Relaxed structures: Mo

In pure Mo, one Mo atom in 32 was replaced by Na or Ti. All runs used one cell of 32 atoms, in which the atoms and the lattice relaxed.

Mo (Im-3m), relaxed in BEEF-vdW (VASP):
{"group": "Im-3m", "cell": {"a": 3.167}, "sites": [["Mo", "2a", 0, 0, 0]]}

Na substituting for Mo in Mo (Im-3m), 1 in 32, relaxed in r2SCAN (our DFT code):
{"group": "Fm-3m", "cell": {"a": 12.612}, "sites": [["Mo", "4b", 0, 0, 0.5], ["Mo", "8c", 0.25, 0.25, 0.25], ["Mo", "24d", 0, 0.25, 0.25], ["Mo", "24e", 0, 0, 0.2492], ["Mo", "32f", 0.124, 0.124, 0.376], ["Mo", "32f", 0.1277, 0.1277, 0.1277], ["Na", "4a", 0, 0, 0]]}

Na substituting for Mo in Mo (Im-3m), 1 in 32, relaxed in PBEsol (Quantum ESPRESSO):
{"group": "Fm-3m", "cell": {"a": 12.519}, "sites": [["Mo", "4b", 0, 0, 0.5], ["Mo", "8c", 0.25, 0.25, 0.25], ["Mo", "24d", 0, 0.25, 0.25], ["Mo", "24e", 0, 0, 0.2492], ["Mo", "32f", 0.1241, 0.1241, 0.3759], ["Mo", "32f", 0.1276, 0.1276, 0.1276], ["Na", "4a", 0, 0, 0]]}

Na substituting for Mo in Mo (Im-3m), 1 in 32, relaxed in BEEF-vdW (VASP):
{"group": "Fm-3m", "cell": {"a": 12.682}, "sites": [["Mo", "4b", 0, 0, 0.5], ["Mo", "8c", 0.25, 0.25, 0.25], ["Mo", "24d", 0, 0.25, 0.25], ["Mo", "24e", 0, 0, 0.2494], ["Mo", "32f", 0.124, 0.124, 0.376], ["Mo", "32f", 0.1277, 0.1277, 0.1277], ["Na", "4a", 0, 0, 0]]}

Na substituting for Mo in Mo (Im-3m), 1 in 32, relaxed in HSE06 (our DFT code):
{"group": "Fm-3m", "cell": {"a": 12.55}, "sites": [["Mo", "4b", 0, 0, 0.5], ["Mo", "8c", 0.25, 0.25, 0.25], ["Mo", "24d", 0, 0.25, 0.25], ["Mo", "24e", 0, 0, 0.2493], ["Mo", "32f", 0.124, 0.124, 0.376], ["Mo", "32f", 0.1278, 0.1278, 0.1278], ["Na", "4a", 0, 0, 0]]}

Ti substituting for Mo in Mo (Im-3m), 1 in 32, relaxed in r2SCAN (our DFT code):
{"group": "Fm-3m", "cell": {"a": 12.601}, "sites": [["Mo", "4b", 0, 0, 0.5], ["Mo", "8c", 0.25, 0.25, 0.25], ["Mo", "24d", 0, 0.25, 0.25], ["Mo", "24e", 0, 0, 0.2494], ["Mo", "32f", 0.1246, 0.1246, 0.3754], ["Mo", "32f", 0.1257, 0.1257, 0.1257], ["Ti", "4a", 0, 0, 0]]}

Ti substituting for Mo in Mo (Im-3m), 1 in 32, relaxed in PBEsol (Quantum ESPRESSO):
{"group": "Fm-3m", "cell": {"a": 12.505}, "sites": [["Mo", "4b", 0, 0, 0.5], ["Mo", "8c", 0.25, 0.25, 0.25], ["Mo", "24d", 0, 0.25, 0.25], ["Mo", "24e", 0, 0, 0.2494], ["Mo", "32f", 0.1246, 0.1246, 0.3754], ["Mo", "32f", 0.1256, 0.1256, 0.1256], ["Ti", "4a", 0, 0, 0]]}

Ti substituting for Mo in Mo (Im-3m), 1 in 32, relaxed in BEEF-vdW (VASP):
{"group": "Fm-3m", "cell": {"a": 12.665}, "sites": [["Mo", "4b", 0, 0, 0.5], ["Mo", "8c", 0.25, 0.25, 0.25], ["Mo", "24d", 0, 0.25, 0.25], ["Mo", "24e", 0, 0, 0.2494], ["Mo", "32f", 0.1246, 0.1246, 0.3754], ["Mo", "32f", 0.1256, 0.1256, 0.1256], ["Ti", "4a", 0, 0, 0]]}

Ti substituting for Mo in Mo (Im-3m), 1 in 32, relaxed in HSE06 (our DFT code):
{"group": "Fm-3m", "cell": {"a": 12.538}, "sites": [["Mo", "4b", 0, 0, 0.5], ["Mo", "8c", 0.25, 0.25, 0.25], ["Mo", "24d", 0, 0.25, 0.25], ["Mo", "24e", 0, 0, 0.2494], ["Mo", "32f", 0.1246, 0.1246, 0.3754], ["Mo", "32f", 0.1259, 0.1259, 0.1259], ["Ti", "4a", 0, 0, 0]]}
